Relaxed structures: HgZn3SSe3

Films of HgZn3SSe3 with (010) faces were cut to different thicknesses. Each has the bulk's composition, and bare surfaces. Indices refer to the conventional cell of the ordered crystal (Cm). The in-plane lattice was held at the bulk's, and all atoms relaxed.

HgZn3SSe3 (Cm), relaxed in HSE06:
{"group": "Cm", "cell": {"a": 13.482, "b": 4.049, "c": 7.062, "beta": 100.02}, "sites": [["Hg", "2a", 0.2483, 0.5, 0.2383], ["S", "2a", 0.3134, 0.5, 0.9198], ["Se", "2a", 0.0491, 0.5, 0.1802], ["Se", "2a", 0.0677, 0, 0.6939], ["Se", "2a", 0.3209, 0, 0.4589], ["Zn", "2a", 0.0056, 0.5, 0.5072], ["Zn", "2a", 0.2542, 0, 0.7608], ["Zn", "2a", 0.4908, 0.5, 0.9909]]}

The (010) surface of HgZn3SSe3 (Cm), 4.0 Å film, relaxed in HSE06:
16
Lattice="7.0622 -0.0037 0 -2.3391 13.2787 0 0 0 15.002" pbc="T T F"
Se 1.474 10.95 6.148
Se 1.338 0.837 6.208
S 5.959 4.346 6.469
Se 3.71 7.591 6.457
Zn 1.044 13.153 7.041
Hg 1.003 3.209 7.204
Zn 3.384 9.877 7.16
Zn 5.683 6.46 7.283
Zn 4.514 13.099 7.718
Zn 4.554 3.238 7.842
Hg -0.166 9.849 7.798
Zn 2.214 6.514 7.96
Se 4.879 0.951 8.545
S 4.79 10.985 8.532
Se 0.168 7.476 8.794
Se 2.643 4.311 8.854

The (010) surface of HgZn3SSe3 (Cm), 4.0 Å film, relaxed in PBEsol:
16
Lattice="6.989 0.001 0 -2.3059 13.1326 0 0 0 15.002" pbc="T T F"
Se 1.475 10.833 6.141
Se 1.328 0.816 6.207
S 5.891 4.309 6.45
Se 3.677 7.517 6.452
Zn 1.046 13.004 7.058
Hg 0.989 3.176 7.214
Zn 3.357 9.777 7.18
Zn 5.625 6.393 7.293
Zn 4.472 12.959 7.708
Zn 4.509 3.211 7.822
Hg -0.164 9.743 7.787
Zn 2.199 6.438 7.944
Se 4.83 0.95 8.549
S 4.738 10.876 8.552
Se 0.175 7.382 8.794
Se 2.628 4.266 8.86

The (010) surface of HgZn3SSe3 (Cm), 4.0 Å film, relaxed in r2SCAN:
16
Lattice="7.0381 -0.0015 0 -2.3268 13.224 0 0 0 15.002" pbc="T T F"
Se 1.489 10.912 6.141
Se 1.335 0.815 6.213
S 5.928 4.338 6.456
Se 3.701 7.57 6.474
Zn 1.047 13.094 7.045
Hg 0.999 3.195 7.214
Zn 3.375 9.845 7.175
Zn 5.66 6.432 7.288
Zn 4.497 13.044 7.714
Zn 4.538 3.233 7.826
Hg -0.164 9.807 7.788
Zn 2.21 6.482 7.956
Se 4.864 0.958 8.528
S 4.765 10.95 8.546
Se 0.172 7.427 8.789
Se 2.652 4.3 8.861

The (010) surface of HgZn3SSe3 (Cm), 6.0 Å film, relaxed in HSE06:
24
Lattice="7.0622 -0.0037 0 -2.3391 13.2787 0 0 0 17.0019" pbc="T T F"
Se 1.388 10.891 6.198
Se 1.215 0.631 6.344
Se 3.576 7.55 6.37
S 5.739 4.248 6.453
Hg 0.847 3.131 6.782
Zn 5.65 6.476 6.903
Zn 3.451 9.881 6.906
Zn 1.093 13.166 6.887
Se 4.888 0.972 8.501
Zn 4.829 3.521 8.501
Se 2.504 4.311 8.501
Zn 2.553 6.784 8.501
Se 0.136 7.46 8.501
Hg 0.273 10.145 8.501
S 4.791 10.88 8.501
Zn -2.181 13.257 8.501
Zn 5.65 6.476 10.098
Zn 3.451 9.881 10.095
Zn 1.093 13.166 10.114
Hg 0.847 3.131 10.219
S 5.739 4.248 10.548
Se 3.576 7.55 10.631
Se 1.215 0.631 10.657
Se 1.388 10.891 10.804

The (010) surface of HgZn3SSe3 (Cm), 6.0 Å film, relaxed in PBEsol:
24
Lattice="6.989 0.001 0 -2.3059 13.1326 0 0 0 17.0019" pbc="T T F"
Se 1.391 10.775 6.195
Se 1.201 0.601 6.357
Se 3.535 7.47 6.379
S 5.657 4.207 6.459
Hg 0.825 3.088 6.829
Zn 1.088 13.013 6.942
Zn 5.581 6.405 6.959
Zn 3.416 9.772 6.955
Se 4.858 0.978 8.501
Zn 4.794 3.497 8.501
Se 2.493 4.28 8.5
Zn 2.551 6.728 8.501
Se 0.156 7.387 8.501
Hg 0.3 10.059 8.501
S 4.763 10.774 8.501
Zn -2.135 13.117 8.501
Zn 5.581 6.405 10.042
Zn 3.416 9.772 10.047
Zn 1.088 13.013 10.06
Hg 0.825 3.088 10.172
S 5.657 4.207 10.542
Se 1.201 0.602 10.645
Se 3.535 7.47 10.623
Se 1.391 10.775 10.807

The (010) surface of HgZn3SSe3 (Cm), 6.0 Å film, relaxed in r2SCAN:
24
Lattice="7.0381 -0.0015 0 -2.3268 13.224 0 0 0 17.0019" pbc="T T F"
Se 1.412 10.859 6.185
Se 1.218 0.604 6.357
Se 3.564 7.526 6.381
S 5.696 4.242 6.459
Hg 0.824 3.104 6.802
Zn 5.618 6.451 6.936
Zn 3.443 9.84 6.931
Zn 1.097 13.106 6.917
Se 4.882 0.978 8.501
Zn 4.809 3.518 8.501
Se 2.502 4.306 8.501
Zn 2.55 6.762 8.501
Se 0.142 7.428 8.501
Hg 0.309 10.123 8.501
S 4.781 10.838 8.501
Zn -2.167 13.196 8.501
Zn 5.618 6.451 10.065
Zn 3.443 9.84 10.071
Zn 1.097 13.106 10.084
Hg 0.824 3.104 10.199
S 5.696 4.242 10.542
Se 1.218 0.604 10.645
Se 3.564 7.526 10.621
Se 1.412 10.859 10.817

The (010) surface of HgZn3SSe3 (Cm), 8.0 Å film, relaxed in HSE06:
32
Lattice="7.0622 -0.0037 0 -2.3391 13.2787 0 0 0 19.0018" pbc="T T F"
Se 1.404 10.912 6.111
Se 1.192 0.636 6.294
Se 3.596 7.566 6.349
S 5.778 4.229 6.421
Hg 0.881 3.12 6.895
Zn 5.615 6.424 6.994
Zn 3.375 9.865 7.017
Zn 1.027 13.136 6.958
Hg 0.061 10.045 8.175
Zn 4.827 3.439 8.375
Zn 2.489 6.742 8.358
Zn -2.278 13.237 8.356
Se 4.824 0.937 8.539
Se 2.525 4.29 8.553
Se 0.094 7.409 8.566
S 4.707 10.872 8.587
Se 1.264 0.769 10.435
S 5.877 4.232 10.415
Se 1.355 10.93 10.449
Se 3.654 7.577 10.462
Zn 3.659 0.103 10.644
Zn -1.109 6.598 10.645
Zn 3.658 10.079 10.626
Hg 1.231 3.406 10.826
Zn 4.544 3.225 11.984
Zn 2.197 6.496 12.044
Zn 4.445 13.063 12.007
Hg -0.289 9.759 12.106
S 4.608 10.869 12.581
Se 4.766 0.926 12.652
Se 0.023 7.275 12.707
Se 2.573 4.273 12.89

The (010) surface of HgZn3SSe3 (Cm), 8.0 Å film, relaxed in PBEsol:
32
Lattice="6.989 0.001 0 -2.3059 13.1326 0 0 0 19.0018" pbc="T T F"
Se 1.408 10.795 6.12
Se 1.175 0.604 6.325
S 5.699 4.188 6.432
Se 3.558 7.489 6.368
Hg 0.854 3.074 6.95
Zn 1.019 12.974 7.017
Zn 5.544 6.351 7.05
Zn 3.337 9.757 7.073
Hg 0.079 9.954 8.194
Zn 4.792 3.411 8.387
Zn 2.481 6.685 8.373
Zn -2.239 13.094 8.381
Se 4.782 0.937 8.556
Se 2.514 4.256 8.564
Se 0.108 7.327 8.578
S 4.665 10.762 8.612
Se 1.261 0.761 10.423
S 5.818 4.196 10.39
Se 3.629 7.504 10.445
Se 1.361 10.823 10.437
Zn 3.634 0.119 10.629
Zn -1.087 6.528 10.62
Zn 3.639 9.977 10.615
Hg 1.231 3.387 10.808
Zn 4.49 3.191 11.928
Zn 2.172 6.408 11.984
Zn 4.391 12.917 11.951
Hg -0.299 9.64 12.051
Se 4.711 0.923 12.633
S 4.546 10.754 12.569
Se 0.022 7.17 12.676
Se 2.561 4.229 12.882

The (010) surface of HgZn3SSe3 (Cm), 8.0 Å film, relaxed in r2SCAN:
32
Lattice="7.0381 -0.0015 0 -2.3268 13.224 0 0 0 19.0018" pbc="T T F"
Se 1.433 10.881 6.099
Se 1.188 0.606 6.317
S 5.739 4.22 6.426
Se 3.588 7.543 6.375
Hg 0.863 3.094 6.93
Zn 5.585 6.394 7.027
Zn 3.365 9.827 7.049
Zn 1.027 13.071 6.983
Hg 0.071 10.013 8.155
Zn 4.811 3.431 8.376
Zn 2.49 6.723 8.375
Zn -2.268 13.181 8.373
Se 4.81 0.941 8.536
Se 2.527 4.285 8.564
Se 0.101 7.371 8.57
S 4.687 10.832 8.605
Se 1.264 0.759 10.431
S 5.851 4.22 10.397
Se 1.363 10.897 10.437
Se 3.647 7.553 10.465
Zn 3.653 0.111 10.627
Zn -1.104 6.569 10.629
Zn 3.648 10.043 10.625
Hg 1.234 3.401 10.846
Zn 4.528 3.215 11.953
Zn 2.19 6.459 12.018
Zn 4.422 13.006 11.974
Hg -0.301 9.706 12.072
Se 4.751 0.931 12.627
S 4.575 10.832 12.576
Se 0.024 7.218 12.684
Se 2.597 4.269 12.903

The (010) surface of HgZn3SSe3 (Cm), 10.0 Å film, relaxed in HSE06:
40
Lattice="7.0622 -0.0037 0 -2.3391 13.2787 0 0 0 21.0017" pbc="T T F"
Se 1.391 10.899 6.117
Se 1.176 0.575 6.316
Se 3.556 7.552 6.352
S 5.702 4.212 6.452
Hg 0.781 3.055 6.78
Zn 1.04 13.128 6.936
Zn 5.585 6.425 6.952
Zn 3.378 9.858 6.982
Hg 0.114 10.056 8.252
Se 2.487 4.284 8.385
Zn 2.476 6.745 8.4
Zn -2.262 13.22 8.429
Se 4.839 0.944 8.503
Zn 4.798 3.454 8.467
Se 0.08 7.405 8.503
S 4.727 10.855 8.543
Zn 3.648 0.083 10.501
Se 1.239 0.724 10.501
Hg 1.173 3.406 10.501
S 5.787 4.231 10.501
Zn -1.156 6.608 10.501
Se 3.6 7.55 10.501
Zn 3.69 10.042 10.501
Se 1.366 10.902 10.501
Se 4.839 0.944 12.499
Zn 4.798 3.454 12.535
Se 0.08 7.405 12.498
S 4.727 10.855 12.458
Se 2.487 4.284 12.616
Zn 2.476 6.745 12.601
Zn -2.262 13.22 12.572
Hg 0.114 10.056 12.75
Zn 5.585 6.425 14.049
Zn 3.378 9.858 14.019
Zn 1.04 13.128 14.065
Hg 0.781 3.055 14.222
S 5.702 4.212 14.549
Se 3.556 7.552 14.65
Se 1.176 0.575 14.686
Se 1.391 10.899 14.884

The (010) surface of HgZn3SSe3 (Cm), 10.0 Å film, relaxed in PBEsol:
40
Lattice="6.989 0.001 0 -2.3059 13.1326 0 0 0 21.0017" pbc="T T F"
Se 1.397 10.785 6.135
Se 1.162 0.544 6.357
Se 3.515 7.473 6.386
S 5.62 4.169 6.483
Hg 0.755 3.009 6.853
Zn 5.512 6.35 7.028
Zn 1.034 12.97 7.011
Zn 3.338 9.749 7.051
Hg 0.129 9.96 8.27
Se 2.472 4.249 8.407
Zn 2.466 6.683 8.426
Se 4.802 0.946 8.531
Zn 4.757 3.426 8.492
Se 0.093 7.323 8.531
Zn -2.223 13.075 8.457
S 4.688 10.745 8.573
Zn 3.619 0.094 10.501
Se 1.234 0.707 10.501
Hg 1.152 3.369 10.501
S 5.718 4.195 10.501
Zn -1.137 6.537 10.501
Se 3.571 7.474 10.501
Zn 3.669 9.934 10.501
Se 1.375 10.793 10.501
S 4.688 10.745 12.429
Se 4.802 0.946 12.471
Zn 4.757 3.426 12.509
Se 0.093 7.323 12.471
Zn -2.224 13.075 12.545
Se 2.472 4.249 12.595
Zn 2.466 6.683 12.575
Hg 0.129 9.96 12.731
Zn 5.512 6.351 13.973
Zn 3.338 9.749 13.95
Zn 1.034 12.97 13.991
Hg 0.755 3.009 14.148
S 5.62 4.17 14.518
Se 1.162 0.544 14.645
Se 3.515 7.473 14.616
Se 1.397 10.784 14.866

The (010) surface of HgZn3SSe3 (Cm), 10.0 Å film, relaxed in r2SCAN:
40
Lattice="7.0381 -0.0015 0 -2.3268 13.224 0 0 0 21.0017" pbc="T T F"
Se 1.421 10.87 6.113
Se 1.179 0.541 6.345
Se 3.548 7.53 6.378
S 5.66 4.206 6.47
Hg 0.749 3.018 6.809
Zn 5.554 6.399 6.997
Zn 3.368 9.819 7.017
Zn 1.047 13.066 6.978
Hg 0.129 10.024 8.243
Se 2.483 4.277 8.384
Zn 2.475 6.721 8.415
Se 4.831 0.951 8.516
Zn 4.776 3.45 8.48
Se 0.087 7.366 8.517
Zn -2.249 13.16 8.45
S 4.709 10.814 8.561
Zn 3.643 0.09 10.501
Se 1.242 0.71 10.501
Hg 1.163 3.4 10.501
S 5.748 4.224 10.501
Zn -1.154 6.583 10.501
Se 3.591 7.524 10.501
Zn 3.683 10 10.501
Se 1.38 10.869 10.501
S 4.709 10.814 12.44
Se 4.831 0.951 12.486
Zn 4.776 3.45 12.522
Se 0.087 7.366 12.484
Se 2.483 4.277 12.617
Zn 2.475 6.721 12.587
Zn -2.249 13.16 12.551
Hg 0.129 10.024 12.758
Zn 5.554 6.399 14.004
Zn 3.368 9.819 13.984
Zn 1.047 13.066 14.024
Hg 0.749 3.018 14.193
S 5.66 4.206 14.531
Se 3.548 7.53 14.624
Se 1.179 0.541 14.656
Se 1.421 10.87 14.888
